Relaxed structures from a DFT study of In on Zr's site in ZrO2 (P42/nmc)

They can include metastable forms and reference structures, such as a clean host or a free molecule. Learned potentials proposed many of the starting structures, and made any amorphous part.

A periodic cell (InO40Zr19, charge -3), relaxed in r2SCAN:
60
Lattice="3.6008 7.2017 -5.2272 3.6008 7.2017 5.2272 7.2017 -3.6008 -5.2272" pbc="T T T"
O 10.054 2.635 -8.084
O 8.199 4.458 -7.634
O 8.151 1.275 -7.265
Zr 6.321 4.563 -6.689
Zr 9.947 4.533 -6.467
O 5.963 6.371 -5.813
O 6.28 2.837 -5.484
O 13.604 9.934 -5.494
O 9.795 2.683 -5.442
O 10.027 6.369 -5.414
O 7.912 4.736 -5.141
O 8.027 8.065 -5.019
O 4.418 4.494 -4.928
O 7.896 0.976 -4.682
O 11.958 8.037 -4.683
Zr 4.582 6.39 -4.058
Zr 8.116 2.98 -4.036
Zr 11.728 6.033 -4.026
Zr 4.505 2.705 -3.931
Zr 8.111 9.919 -3.893
Zr 8.032 -0.826 -3.786
Zr 8.398 6.319 -3.816
Zr 11.799 9.835 -3.803
O 6.38 6.38 -3.164
O 6.321 9.898 -2.884
O 9.915 10.049 -2.925
O 6.18 -0.84 -2.819
O 9.719 2.477 -2.751
O 6.399 2.627 -2.83
O 2.627 2.789 -2.787
O 10.143 6.505 -2.7
O 4.372 0.966 -2.377
O 4.632 4.417 -2.371
O 8.127 4.591 -2.423
O 4.42 8.158 -2.446
O 8.245 8.162 -2.406
O 8.025 11.668 -2.363
O 8.057 0.559 -2.023
In 6.332 8.052 -1.475
Zr 6.162 0.895 -1.379
Zr 2.844 4.546 -1.374
Zr 6.375 4.407 -1.264
Zr 9.936 4.49 -1.346
Zr 2.663 1.068 -1.232
Zr 9.942 8.121 -1.153
Zr 6.289 11.628 -1.171
O 6.712 6.239 -0.527
O 6.31 2.609 -0.228
O 2.714 2.837 -0.196
O 9.895 6.237 -0.224
O 6.396 9.762 -0.175
O 4.667 7.897 0.078
O 0.926 1.034 0.203
O 8.167 4.358 0.205
O 4.575 4.57 0.209
O 8.353 8.108 0.362
Zr 8.063 6.208 1.175
Zr 4.256 6.299 1.386
O 6.263 6.077 2.073
O 4.551 7.983 2.789

A periodic cell (InO96Zr47, charge -3), relaxed in r2SCAN:
144
Lattice="0 -7.2017 10.4544 7.2017 -10.8025 0 7.2017 10.8025 0" pbc="T T T"
O 0.911 0.893 0.219
O 4.532 -6.294 0.287
O 8.084 -6.3 0.296
O 4.486 -2.696 0.259
O 8.12 -2.696 0.256
O 11.673 -2.69 0.285
O 4.528 0.902 0.263
O 8.077 0.906 0.289
O 11.693 0.9 0.263
O 4.494 4.516 0.282
O 8.099 4.519 0.267
O 8.118 8.107 0.258
Zr 8.103 -8.132 1.295
Zr 4.508 -4.481 1.305
Zr 8.107 -4.496 1.317
Zr 11.695 -4.492 1.311
Zr 0.902 -0.879 1.288
Zr 4.51 -0.891 1.303
Zr 8.086 -0.898 1.317
Zr 11.702 -0.881 1.306
Zr 4.504 2.707 1.305
Zr 8.086 2.721 1.303
Zr 11.713 2.695 1.306
Zr 8.107 6.314 1.298
O 6.31 -8.049 2.346
O 9.901 -8.001 2.297
O 2.7 -4.518 2.311
O 6.303 -4.523 2.344
O 9.905 -4.48 2.328
O 2.698 -1.005 2.284
O 6.291 -0.956 2.34
O 9.903 -0.871 2.321
O 13.506 -0.944 2.338
O 6.296 2.744 2.333
O 9.9 2.671 2.306
O 6.302 6.321 2.329
O 8.068 -9.903 2.778
O 4.534 0.899 2.836
O 4.488 -6.315 2.888
O 8.112 -6.264 2.921
O 4.511 -2.754 2.896
O 0.901 -2.732 2.895
O 8.108 -2.714 2.88
O 11.692 -2.699 2.898
O 8.054 0.892 2.873
O 11.735 0.904 2.855
O 4.511 4.536 2.905
O 8.105 4.509 2.871
Zr 6.339 -9.914 3.929
Zr 2.69 -6.289 3.922
Zr 6.298 -6.311 3.904
Zr 9.913 -6.341 3.94
Zr 2.704 -2.673 3.921
Zr 6.302 -2.721 3.944
Zr 9.893 -2.721 3.942
Zr 13.494 -2.703 3.903
In 2.721 0.893 3.893
Zr 9.881 0.899 3.889
Zr 6.308 4.516 3.934
Zr 6.28 0.903 3.955
O 2.747 -4.485 4.942
O 13.517 -4.46 4.949
O 6.362 -0.924 4.929
O 9.784 -0.925 4.9
O 6.374 2.73 4.926
O 9.76 2.727 4.881
O 6.293 -11.71 4.964
O 6.315 -8.114 4.959
O 10.015 -8.073 4.996
O 6.323 -4.549 4.955
O 9.924 -4.523 4.958
O 2.873 -0.952 4.968
O 4.268 -9.895 5.392
O 8.257 -9.935 5.353
O 4.513 -6.357 5.496
O 8.106 -6.354 5.528
O 11.785 -6.272 5.52
O 8.101 -2.751 5.508
O 0.923 -2.656 5.504
O 4.617 -2.736 5.527
O 11.695 -2.657 5.511
O 8.098 0.899 5.513
O 8.105 4.565 5.496
O 4.688 0.91 5.573
Zr 8.041 -11.614 6.534
Zr 4.655 -8.216 6.538
Zr 8.05 -8.239 6.498
Zr 11.681 -8.084 6.543
Zr 4.528 -4.567 6.513
Zr 8.113 -4.567 6.54
Zr 0.918 -4.446 6.534
Zr 11.721 -4.446 6.532
Zr 4.489 -0.92 6.528
Zr 8.147 -0.922 6.508
Zr 11.83 -0.778 6.53
Zr 8.154 2.722 6.498
O 2.768 -8.096 7.522
O 2.73 -4.492 7.541
O 9.925 -4.469 7.549
O 9.958 -0.872 7.538
O 9.886 -11.665 7.569
O 9.874 -8.093 7.587
O 13.525 -4.536 7.563
O 6.311 -4.425 7.563
O 6.329 -0.87 7.557
O 6.327 2.721 7.554
O 6.332 -11.893 7.677
O 6.358 -7.895 7.673
O 8.131 -13.586 8.147
O 4.533 -9.892 8.101
O 8.122 -9.9 8.085
O 0.935 -6.309 8.087
O 11.703 -6.313 8.117
O 4.529 -6.21 8.123
O 11.722 -2.782 8.147
O 4.502 -2.634 8.131
O 8.13 -2.65 8.116
O 4.507 0.935 8.142
O 8.129 0.934 8.109
O 8.128 -6.14 8.169
Zr 2.709 -9.9 9.13
Zr 6.335 -9.896 9.124
Zr 2.733 -6.299 9.098
Zr 9.916 -6.293 9.142
Zr 13.53 -6.312 9.103
Zr 2.717 -2.698 9.144
Zr 6.322 -2.675 9.124
Zr 9.929 -2.698 9.121
Zr 6.329 0.908 9.112
Zr 6.32 -13.503 9.183
Zr 9.93 -9.894 9.16
Zr 6.326 -6.288 9.176
O 2.712 -8.088 10.141
O 6.308 -15.342 10.189
O 6.309 -11.677 10.204
O 9.893 -11.703 10.18
O 6.311 -8.113 10.206
O 9.893 -8.085 10.184
O 13.501 -8.102 10.173
O 2.712 -4.507 10.16
O 6.304 -4.455 10.187
O 9.906 -4.485 10.172
O 6.296 -0.875 10.173
O 9.914 -0.897 10.16

A periodic cell (InO40Zr19, charge +1), relaxed in HSE06:
60
Lattice="3.6008 7.2017 -5.2272 3.6008 7.2017 5.2272 7.2017 -3.6008 -5.2272" pbc="T T T"
O 9.756 2.635 -8.023
O 8.056 4.429 -7.538
Zr 6.252 4.344 -6.577
Zr 9.904 4.41 -6.505
O 6.308 2.635 -5.463
O 6.303 6.251 -5.517
O 9.891 6.26 -5.467
O 13.476 9.843 -5.452
O 9.926 2.612 -5.446
O 4.479 4.436 -4.969
O 8.106 8.062 -5.009
O 8.082 0.831 -4.906
O 8.169 4.42 -4.948
O 11.702 8.031 -4.903
O 6.295 6.263 -4.083
Zr 4.583 2.633 -3.954
Zr 8.075 -0.989 -3.915
Zr 8.103 2.628 -3.916
Zr 8.393 6.244 -3.948
Zr 11.831 6.236 -3.878
Zr 4.195 6.265 -3.949
Zr 8.004 9.808 -3.913
Zr 11.583 9.818 -3.868
O 6.259 9.888 -2.855
O 6.317 -1.018 -2.835
O 2.816 2.713 -2.805
O 6.317 2.712 -2.818
O 9.863 2.798 -2.847
O 10.04 6.225 -2.804
O 9.801 9.837 -2.813
O 4.535 0.843 -2.366
O 4.508 7.859 -2.395
O 8.068 7.868 -2.4
O 8.098 0.889 -2.3
O 4.589 4.728 -2.31
O 8.015 4.735 -2.299
O 11.693 8.046 -2.278
O 8.049 11.692 -2.332
Zr 6.305 0.842 -1.298
Zr 2.759 0.959 -1.344
Zr 2.729 4.488 -1.287
Zr 9.925 4.468 -1.32
Zr 9.856 7.986 -1.273
In 6.282 8.07 -1.263
Zr 6.284 11.605 -1.255
Zr 6.312 4.392 -1.174
O 6.288 6.236 -0.253
O 6.319 2.605 -0.198
O 2.697 2.661 -0.233
O 9.859 6.227 -0.229
O 6.298 9.85 -0.173
O 0.829 0.86 0.221
O 4.513 4.409 0.306
O 8.063 4.41 0.319
O 8.197 8.048 0.31
O 4.396 8.062 0.323
Zr 8.092 6.227 1.328
Zr 4.501 6.263 1.327
O 6.303 6.243 2.398
O 4.577 8.08 2.892

A periodic cell (InO40Zr19, charge -1), relaxed in HSE06:
60
Lattice="3.6008 7.2017 -5.2272 3.6008 7.2017 5.2272 7.2017 -3.6008 -5.2272" pbc="T T T"
O 9.899 2.681 -8.135
O 8.121 4.51 -7.554
Zr 6.326 4.503 -6.526
Zr 9.933 4.507 -6.535
O 6.332 2.702 -5.532
O 9.875 2.698 -5.532
O 6.317 6.312 -5.519
O 9.877 6.317 -5.535
O 13.508 9.881 -5.518
O 8.103 8.117 -4.956
O 8.11 0.896 -4.934
O 4.532 4.495 -4.938
O 8.093 4.505 -4.933
O 11.675 8.103 -4.937
Zr 8.107 -0.915 -3.93
Zr 4.49 2.696 -3.922
Zr 8.104 2.7 -3.92
Zr 4.505 6.297 -3.918
Zr 8.102 6.315 -3.93
Zr 11.701 6.299 -3.925
Zr 8.102 9.905 -3.917
Zr 11.704 9.9 -3.924
O 6.312 -0.875 -2.91
O 2.689 2.697 -2.891
O 6.297 2.701 -2.911
O 9.911 2.704 -2.911
O 6.304 6.183 -2.937
O 9.896 6.281 -2.909
O 9.908 9.926 -2.908
O 6.303 10.024 -2.938
O 4.49 8.1 -2.38
O 8.118 8.107 -2.38
O 4.496 0.914 -2.327
O 8.097 0.938 -2.313
O 4.482 4.482 -2.314
O 8.11 4.467 -2.312
O 11.689 8.097 -2.327
O 8.125 11.727 -2.313
Zr 2.703 0.899 -1.312
Zr 6.3 0.92 -1.313
Zr 2.682 4.498 -1.299
Zr 6.296 4.525 -1.318
Zr 9.908 4.478 -1.312
In 6.303 8.099 -1.304
Zr 9.877 8.095 -1.307
Zr 6.31 11.676 -1.318
O 2.685 2.69 -0.293
O 6.301 2.72 -0.291
O 9.932 6.284 -0.307
O 6.304 6.28 -0.238
O 6.303 9.92 -0.239
O 0.899 0.884 0.271
O 4.472 4.506 0.29
O 8.133 4.497 0.291
O 4.389 8.103 0.317
O 8.217 8.098 0.317
Zr 4.515 6.302 1.306
Zr 8.106 6.3 1.304
O 6.315 6.309 2.337
O 4.51 8.093 2.9

A periodic cell (InO40Zr19, charge -2, net moment 1 μB), relaxed in HSE06:
60
Lattice="3.6008 7.2017 -5.2272 3.6008 7.2017 5.2272 7.2017 -3.6008 -5.2272" pbc="T T T"
O 9.87 2.582 -8.134
O 8.146 4.55 -7.557
Zr 6.331 4.516 -6.506
Zr 9.917 4.525 -6.508
O 6.371 2.698 -5.54
O 9.811 2.716 -5.539
O 6.333 6.332 -5.5
O 9.846 6.336 -5.53
O 13.533 9.856 -5.504
O 8.078 8.139 -4.984
O 8.114 0.889 -4.917
O 4.622 4.502 -4.921
O 8.065 4.525 -4.92
O 11.563 8.131 -4.926
Zr 8.095 -0.941 -3.926
Zr 4.444 2.703 -3.905
Zr 8.092 2.707 -3.916
Zr 4.486 6.305 -3.909
Zr 11.69 6.312 -3.923
Zr 8.085 6.351 -3.925
Zr 8.097 9.911 -3.907
Zr 11.693 9.909 -3.916
O 6.294 -0.758 -2.913
O 6.274 2.683 -2.916
O 9.909 2.734 -2.917
O 6.29 6.205 -2.913
O 9.885 6.177 -2.911
O 6.29 10.012 -2.912
O 9.915 10.038 -2.908
O 2.659 2.698 -2.849
O 4.369 8.107 -2.453
O 8.214 8.114 -2.453
O 4.466 0.952 -2.332
O 8.102 0.988 -2.294
O 8.082 4.431 -2.296
O 4.465 4.463 -2.302
O 11.64 8.069 -2.329
O 8.119 11.757 -2.302
Zr 2.688 0.905 -1.304
Zr 6.284 0.946 -1.33
Zr 2.652 4.5 -1.278
Zr 6.276 4.534 -1.324
Zr 9.899 4.468 -1.331
In 6.291 8.108 -1.303
Zr 9.867 8.089 -1.283
Zr 6.311 11.686 -1.325
O 2.648 2.682 -0.272
O 6.247 2.759 -0.277
O 9.934 6.28 -0.303
O 6.293 6.187 -0.154
O 6.285 10.031 -0.154
O 0.9 0.875 0.243
O 4.356 4.514 0.306
O 8.214 4.484 0.3
O 4.386 8.109 0.306
O 8.193 8.11 0.306
Zr 4.538 6.313 1.323
Zr 8.093 6.303 1.3
O 6.324 6.321 2.378
O 4.514 8.068 2.894

A periodic cell (InO40Zr19, charge -3), relaxed in HSE06:
60
Lattice="3.6008 7.2017 -5.2272 3.6008 7.2017 5.2272 7.2017 -3.6008 -5.2272" pbc="T T T"
O 9.85 2.459 -8.161
O 8.192 4.595 -7.548
Zr 6.365 4.523 -6.489
Zr 9.908 4.54 -6.452
O 6.445 2.696 -5.581
O 9.728 2.718 -5.573
O 6.387 6.34 -5.5
O 9.798 6.366 -5.534
O 13.568 9.809 -5.51
O 8.039 8.181 -5.015
O 8.097 0.873 -4.892
O 4.726 4.487 -4.916
O 8.075 4.541 -4.891
O 11.431 8.153 -4.895
Zr 8.089 -0.987 -3.952
Zr 8.097 6.402 -3.954
Zr 4.396 2.711 -3.878
Zr 8.091 2.707 -3.917
Zr 4.462 6.279 -3.925
Zr 11.663 6.34 -3.91
Zr 8.127 9.935 -3.926
Zr 11.697 9.905 -3.917
O 6.293 6.111 -2.957
O 6.293 10.106 -2.958
O 6.31 -0.65 -2.921
O 6.259 2.694 -2.946
O 9.923 2.72 -2.941
O 9.871 6.07 -2.915
O 9.94 10.181 -2.948
O 2.612 2.664 -2.817
O 4.192 8.088 -2.569
O 8.402 8.144 -2.573
O 4.457 1.015 -2.33
O 8.105 1.061 -2.258
O 8.08 4.348 -2.259
O 4.431 4.417 -2.301
O 11.594 8.035 -2.323
O 8.151 11.807 -2.299
Zr 6.276 0.977 -1.35
Zr 6.257 4.52 -1.38
Zr 6.329 11.693 -1.381
Zr 2.69 0.906 -1.302
Zr 9.906 4.432 -1.346
Zr 2.619 4.492 -1.26
In 6.294 8.11 -1.303
Zr 9.88 8.067 -1.219
O 2.586 2.676 -0.274
O 6.203 2.801 -0.289
O 9.981 6.243 -0.304
O 6.316 6.007 -0.034
O 6.261 10.21 -0.034
O 0.935 0.831 0.212
O 4.249 4.53 0.311
O 8.34 4.46 0.329
O 4.294 8.106 0.352
O 8.288 8.108 0.353
Zr 8.119 6.272 1.317
Zr 4.587 6.302 1.352
O 6.368 6.358 2.411
O 4.522 8.009 2.896

A periodic cell (InO40Zr19, net moment 1 μB), relaxed in HSE06:
60
Lattice="3.6008 7.2017 -5.2272 3.6008 7.2017 5.2272 7.2017 -3.6008 -5.2272" pbc="T T T"
O 9.887 2.694 -8.137
O 8.112 4.497 -7.595
Zr 9.905 4.509 -6.6
Zr 6.332 4.492 -6.533
O 6.327 2.705 -5.518
O 9.943 2.736 -5.513
O 6.274 6.281 -5.508
O 9.909 6.295 -5.532
O 13.49 9.909 -5.52
O 8.096 4.495 -4.972
O 8.103 8.077 -4.983
O 8.146 0.913 -4.944
O 4.435 4.459 -4.946
O 11.685 8.15 -4.946
Zr 8.126 -0.907 -3.927
Zr 4.508 2.682 -3.904
Zr 8.114 2.708 -3.921
Zr 4.504 6.285 -3.919
Zr 8.127 6.28 -3.935
Zr 11.745 6.432 -3.869
Zr 8.115 9.849 -3.937
Zr 11.701 9.964 -3.946
O 6.303 -0.889 -2.917
O 2.718 2.73 -2.853
O 6.304 2.713 -2.901
O 9.909 2.672 -2.896
O 6.322 6.205 -2.932
O 9.92 6.264 -2.91
O 9.912 9.933 -2.904
O 6.328 10 -2.915
O 4.489 8.1 -2.372
O 8.161 8.096 -2.414
O 4.495 0.91 -2.349
O 8.09 0.906 -2.322
O 4.499 4.52 -2.314
O 8.124 4.479 -2.341
O 11.704 8.081 -2.336
O 8.122 11.752 -2.317
In 6.35 8.093 -1.394
Zr 2.695 0.882 -1.298
Zr 6.296 0.907 -1.315
Zr 2.712 4.501 -1.28
Zr 6.312 4.537 -1.321
Zr 9.934 4.499 -1.329
Zr 9.896 8.104 -1.302
Zr 6.289 11.686 -1.307
O 2.693 2.679 -0.277
O 6.291 2.715 -0.296
O 9.945 6.297 -0.302
O 6.211 6.333 -0.224
O 6.172 9.847 -0.215
O 0.907 0.887 0.276
O 4.474 4.463 0.289
O 8.076 4.547 0.252
O 4.385 8.12 0.345
O 8.203 8.112 0.281
Zr 8.113 6.339 1.293
Zr 4.543 6.181 1.362
O 6.337 6.289 2.355
O 4.525 8.075 2.891

A periodic cell (InO40Zr19, charge +1), relaxed in DD-RSH-CAM:
60
Lattice="3.6008 7.2017 -5.2272 3.6008 7.2017 5.2272 7.2017 -3.6008 -5.2272" pbc="T T T"
O 9.754 2.629 -8.037
O 8.056 4.427 -7.524
Zr 6.25 4.341 -6.578
Zr 9.901 4.407 -6.505
O 6.301 2.634 -5.477
O 9.926 2.612 -5.459
O 6.304 6.251 -5.521
O 9.88 6.258 -5.477
O 13.487 9.844 -5.463
O 4.475 4.433 -4.958
O 8.11 8.065 -5
O 8.082 0.83 -4.889
O 8.174 4.417 -4.935
O 11.7 8.031 -4.887
O 6.295 6.263 -4.098
Zr 4.585 2.633 -3.955
Zr 8.393 6.243 -3.951
Zr 4.195 6.266 -3.952
Zr 8.072 -0.988 -3.914
Zr 8.106 2.628 -3.914
Zr 11.834 6.235 -3.875
Zr 8.002 9.81 -3.914
Zr 11.581 9.819 -3.867
O 9.868 2.8 -2.859
O 6.258 9.886 -2.866
O 6.314 -1.016 -2.848
O 2.816 2.707 -2.815
O 6.318 2.711 -2.833
O 10.041 6.223 -2.819
O 9.801 9.845 -2.825
O 4.535 0.846 -2.354
O 4.501 7.857 -2.386
O 8.072 7.867 -2.392
O 8.099 0.89 -2.281
O 4.588 4.726 -2.299
O 8.019 4.733 -2.287
O 11.691 8.045 -2.261
O 8.048 11.692 -2.32
Zr 6.304 0.843 -1.295
Zr 2.762 0.962 -1.344
Zr 2.729 4.49 -1.29
Zr 9.932 4.47 -1.323
Zr 9.852 7.983 -1.273
In 6.28 8.073 -1.26
Zr 6.285 11.605 -1.25
Zr 6.314 4.395 -1.173
O 6.288 6.233 -0.263
O 6.323 2.607 -0.211
O 2.702 2.661 -0.245
O 9.86 6.227 -0.243
O 6.293 9.853 -0.181
O 0.825 0.864 0.233
O 4.514 4.41 0.318
O 8.059 4.409 0.332
O 8.194 8.046 0.318
O 4.4 8.062 0.332
Zr 8.091 6.226 1.327
Zr 4.504 6.263 1.325
O 6.304 6.243 2.383
O 4.58 8.083 2.903

A periodic cell (InO40Zr19, charge -1), relaxed in DD-RSH-CAM:
60
Lattice="3.6008 7.2017 -5.2272 3.6008 7.2017 5.2272 7.2017 -3.6008 -5.2272" pbc="T T T"
O 9.899 2.679 -8.149
O 8.121 4.511 -7.54
Zr 6.326 4.503 -6.526
Zr 9.932 4.507 -6.535
O 6.332 2.702 -5.545
O 9.874 2.698 -5.545
O 6.318 6.312 -5.531
O 9.877 6.317 -5.548
O 13.508 9.88 -5.531
O 8.111 0.896 -4.92
O 4.533 4.496 -4.924
O 8.092 4.505 -4.919
O 8.102 8.117 -4.943
O 11.673 8.104 -4.923
Zr 8.107 -0.915 -3.931
Zr 4.49 2.697 -3.922
Zr 8.104 2.7 -3.921
Zr 4.505 6.297 -3.917
Zr 8.102 6.315 -3.931
Zr 11.701 6.299 -3.925
Zr 8.103 9.904 -3.917
Zr 11.704 9.9 -3.924
O 6.311 -0.873 -2.924
O 2.689 2.695 -2.904
O 6.297 2.7 -2.925
O 9.911 2.705 -2.924
O 6.305 6.184 -2.947
O 9.896 6.279 -2.923
O 9.909 9.929 -2.921
O 6.303 10.024 -2.948
O 4.486 8.1 -2.37
O 8.122 8.107 -2.369
O 4.496 0.915 -2.315
O 8.097 0.938 -2.3
O 4.482 4.482 -2.301
O 8.11 4.467 -2.299
O 11.689 8.096 -2.314
O 8.125 11.727 -2.3
Zr 2.703 0.899 -1.312
Zr 6.299 0.92 -1.312
Zr 2.681 4.498 -1.298
Zr 6.296 4.526 -1.318
Zr 9.909 4.478 -1.312
In 6.303 8.1 -1.304
Zr 9.877 8.095 -1.307
Zr 6.31 11.675 -1.319
O 2.684 2.689 -0.305
O 6.3 2.72 -0.305
O 9.932 6.284 -0.32
O 6.304 6.276 -0.249
O 6.304 9.924 -0.25
O 0.9 0.884 0.283
O 4.47 4.505 0.304
O 8.136 4.497 0.305
O 4.39 8.103 0.328
O 8.217 8.098 0.328
Zr 4.515 6.302 1.306
Zr 8.106 6.3 1.304
O 6.315 6.311 2.324
O 4.511 8.092 2.912

A periodic cell (InO40Zr19, charge -2, net moment 1 μB), relaxed in DD-RSH-CAM:
60
Lattice="3.6008 7.2017 -5.2272 3.6008 7.2017 5.2272 7.2017 -3.6008 -5.2272" pbc="T T T"
O 9.868 2.57 -8.15
O 8.144 4.554 -7.541
Zr 6.332 4.516 -6.503
Zr 9.913 4.526 -6.503
O 6.372 2.7 -5.554
O 9.81 2.715 -5.553
O 6.339 6.331 -5.513
O 9.845 6.339 -5.547
O 13.537 9.857 -5.52
O 8.072 8.14 -4.97
O 8.116 0.891 -4.904
O 4.628 4.502 -4.905
O 8.063 4.522 -4.905
O 11.552 8.133 -4.909
Zr 8.093 -0.937 -3.932
Zr 4.448 2.706 -3.9
Zr 8.091 2.706 -3.918
Zr 4.483 6.303 -3.912
Zr 8.09 6.349 -3.933
Zr 11.687 6.316 -3.922
Zr 8.099 9.912 -3.914
Zr 11.692 9.909 -3.916
O 6.296 -0.752 -2.929
O 2.656 2.691 -2.863
O 6.277 2.682 -2.929
O 9.906 2.736 -2.929
O 6.291 6.184 -2.931
O 9.885 6.171 -2.927
O 6.291 10.033 -2.93
O 9.915 10.05 -2.924
O 4.35 8.107 -2.453
O 8.233 8.114 -2.452
O 4.466 0.959 -2.32
O 8.099 0.99 -2.28
O 8.084 4.43 -2.281
O 4.459 4.461 -2.287
O 11.641 8.064 -2.313
O 8.123 11.758 -2.287
Zr 2.69 0.906 -1.302
Zr 6.282 0.947 -1.331
Zr 2.651 4.499 -1.274
Zr 6.273 4.528 -1.329
Zr 9.901 4.467 -1.332
In 6.291 8.109 -1.304
Zr 9.872 8.089 -1.276
Zr 6.31 11.688 -1.33
O 2.641 2.683 -0.286
O 6.244 2.758 -0.294
O 9.936 6.276 -0.318
O 6.294 6.168 -0.154
O 6.287 10.05 -0.154
O 0.907 0.874 0.256
O 4.35 4.514 0.322
O 8.226 4.484 0.316
O 4.365 8.108 0.325
O 8.214 8.109 0.324
Zr 4.532 6.308 1.326
Zr 8.096 6.3 1.305
O 6.323 6.328 2.365
O 4.515 8.061 2.906

A periodic cell (InO40Zr19, charge -3), relaxed in DD-RSH-CAM:
60
Lattice="3.6008 7.2017 -5.2272 3.6008 7.2017 5.2272 7.2017 -3.6008 -5.2272" pbc="T T T"
O 9.84 2.401 -8.193
O 8.204 4.619 -7.534
Zr 6.377 4.522 -6.485
Zr 9.904 4.554 -6.422
O 6.494 2.694 -5.61
O 9.689 2.721 -5.605
O 6.418 6.337 -5.517
O 9.77 6.383 -5.538
O 13.599 9.796 -5.527
O 8.02 8.2 -5.001
O 8.093 0.868 -4.87
O 4.766 4.473 -4.897
O 8.085 4.547 -4.872
O 11.378 8.163 -4.864
Zr 8.089 -1.006 -3.965
Zr 8.093 6.418 -3.965
Zr 4.377 2.708 -3.866
Zr 8.09 2.707 -3.917
Zr 4.445 6.263 -3.931
Zr 11.65 6.354 -3.904
Zr 8.141 9.949 -3.929
Zr 11.695 9.907 -3.917
O 6.252 2.703 -2.965
O 9.93 2.714 -2.963
O 6.288 6.099 -2.967
O 6.293 10.117 -2.966
O 9.949 10.229 -2.974
O 6.321 -0.613 -2.937
O 9.858 6.034 -2.933
O 2.594 2.643 -2.831
O 4.161 8.077 -2.565
O 8.429 8.152 -2.568
O 4.46 1.044 -2.312
O 4.416 4.387 -2.294
O 11.582 8.005 -2.306
O 8.167 11.834 -2.293
O 8.106 1.109 -2.227
O 8.078 4.308 -2.229
Zr 6.278 0.991 -1.353
Zr 9.904 4.419 -1.351
Zr 6.246 4.517 -1.412
Zr 6.338 11.698 -1.413
Zr 2.689 0.906 -1.303
Zr 2.605 4.494 -1.255
In 6.291 8.111 -1.302
Zr 9.881 8.06 -1.191
O 2.557 2.677 -0.29
O 6.176 2.816 -0.302
O 10.01 6.229 -0.309
O 6.327 5.975 -0.041
O 6.251 10.241 -0.041
O 0.955 0.812 0.225
O 4.212 4.541 0.33
O 8.398 4.451 0.361
O 4.283 8.11 0.359
O 8.3 8.106 0.361
Zr 8.134 6.258 1.319
Zr 4.604 6.306 1.362
O 6.387 6.377 2.396
O 4.519 7.981 2.911

A periodic cell (InO40Zr19, net moment 1 μB), relaxed in DD-RSH-CAM:
60
Lattice="3.6008 7.2017 -5.2272 3.6008 7.2017 5.2272 7.2017 -3.6008 -5.2272" pbc="T T T"
O 9.89 2.7 -8.151
O 8.112 4.493 -7.584
Zr 9.9 4.501 -6.594
Zr 6.333 4.493 -6.536
O 9.898 6.302 -5.553
O 6.328 2.704 -5.538
O 9.926 2.713 -5.534
O 6.279 6.279 -5.518
O 13.488 9.912 -5.535
O 8.097 4.494 -4.964
O 8.105 8.078 -4.974
O 8.139 0.906 -4.932
O 4.442 4.462 -4.933
O 11.686 8.161 -4.936
Zr 8.125 -0.908 -3.924
Zr 4.514 2.685 -3.907
Zr 8.112 2.703 -3.925
Zr 4.506 6.282 -3.917
Zr 8.131 6.278 -3.936
Zr 11.759 6.451 -3.87
Zr 8.119 9.842 -3.935
Zr 11.705 9.977 -3.946
O 6.302 -0.893 -2.932
O 2.726 2.729 -2.867
O 6.305 2.712 -2.918
O 9.906 2.678 -2.916
O 6.325 6.211 -2.939
O 9.926 6.261 -2.931
O 9.916 9.934 -2.923
O 6.33 9.995 -2.921
O 8.17 8.097 -2.408
O 4.493 0.91 -2.343
O 8.092 0.904 -2.31
O 4.502 4.524 -2.3
O 8.127 4.482 -2.335
O 4.49 8.101 -2.34
O 11.707 8.064 -2.332
O 8.12 11.764 -2.308
In 6.36 8.103 -1.395
Zr 2.694 0.879 -1.292
Zr 6.294 0.907 -1.321
Zr 2.711 4.496 -1.28
Zr 6.316 4.548 -1.324
Zr 9.936 4.5 -1.328
Zr 9.901 8.101 -1.303
Zr 6.289 11.684 -1.301
O 2.692 2.676 -0.285
O 6.29 2.717 -0.314
O 9.944 6.298 -0.318
O 6.194 6.34 -0.233
O 6.167 9.864 -0.228
O 0.91 0.885 0.301
O 4.472 4.456 0.301
O 8.067 4.553 0.261
O 8.205 8.113 0.286
O 4.341 8.113 0.391
Zr 8.115 6.34 1.295
Zr 4.544 6.162 1.37
O 6.341 6.284 2.346
O 4.527 8.072 2.919
